Cubic Zr3TiNi4Ge4 from first principles

This crystal was built from TiPtGe (F-43m) by replacing Pt by Ni, then replacing 75% of the Ti by Zr in an ordered pattern.

Structure relaxed by HSE06 in a DFT program. Relaxed separately: r2SCAN and the machine-learned potential MACE-MPA-0+D3(BJ).

Computing times, on virtual CPUs of a shared AMD EPYC server
Method | k-points | One run
HSE06 | 5×5×5 | 59 s on 6 CPUs
r2SCAN | 5×5×5 | 47 s on 1 CPU
r2SCAN+rVV10 | 5×5×5 | 30 s on 1 CPU
PBE0 | 3×3×3 | 60 s on 2 CPUs
MACE-MPA-0+D3(BJ) | n/a | under 1 s on 1 CPU
One run is the wall time to compute the 12-atom cell from scratch, at fixed geometry with those k-points, plus any analysis of its bands, orbitals and charges, which differs between methods. Semilocal runs correct the energies, forces and stresses of PBE0 for a coarse k-mesh, and a single run's time leaves them out.

The properties listed below are for a state with no moment on Ni.

Property | HSE06 | r2SCAN | MACE-MPA-0+D3(BJ)
Band gap (eV) | 0.82 | 0.78 | n/a
Formation energy (eV/atom) | −0.855 | −0.819 | −0.738
Volume per atom (Å³) | 16.16 | 16.28 | 16.06
Bulk modulus (GPa) | 154 | 151 | 156
Harmonic-mean electron mass (m_e) | n/a | 0.753 | n/a
Harmonic-mean hole mass (m_e) | n/a | 0.60 | n/a

In HSE06 the gap is direct in this ordered cell. PBE0 typically makes a semiconductor's gap 0.5 eV too wide. The hybrid PBE0 in a DFT program disagrees on the band gap, giving 1.45 eV.

At 0 K, PBEsol in a DFT program finds no imaginary vibration at the zone centre. Its HSE06 energy of mixing from TiNiGe and ZrNiGe in the F-43m structure is +15 meV/atom.

The crystal is cubic (P-43m). Its primitive cell in extended XYZ format, in Å:
12
Lattice="-3.3417 2.3629 -4.0927 -3.3417 2.3629 4.0927 3.3417 4.7259 0" pbc="T T T"
Ti 0 0 0
Zr 0 3.544 2.046
Zr 0 3.544 -2.046
Zr -3.342 2.363 0
Ge -1.671 4.726 0
Ge -1.671 1.181 -2.046
Ge -1.671 1.181 2.046
Ge 1.671 2.363 0
Ni -2.528 7.149 0
Ni -2.528 3.514 -2.099
Ni -2.528 3.514 2.099
Ni 0.9 4.726 0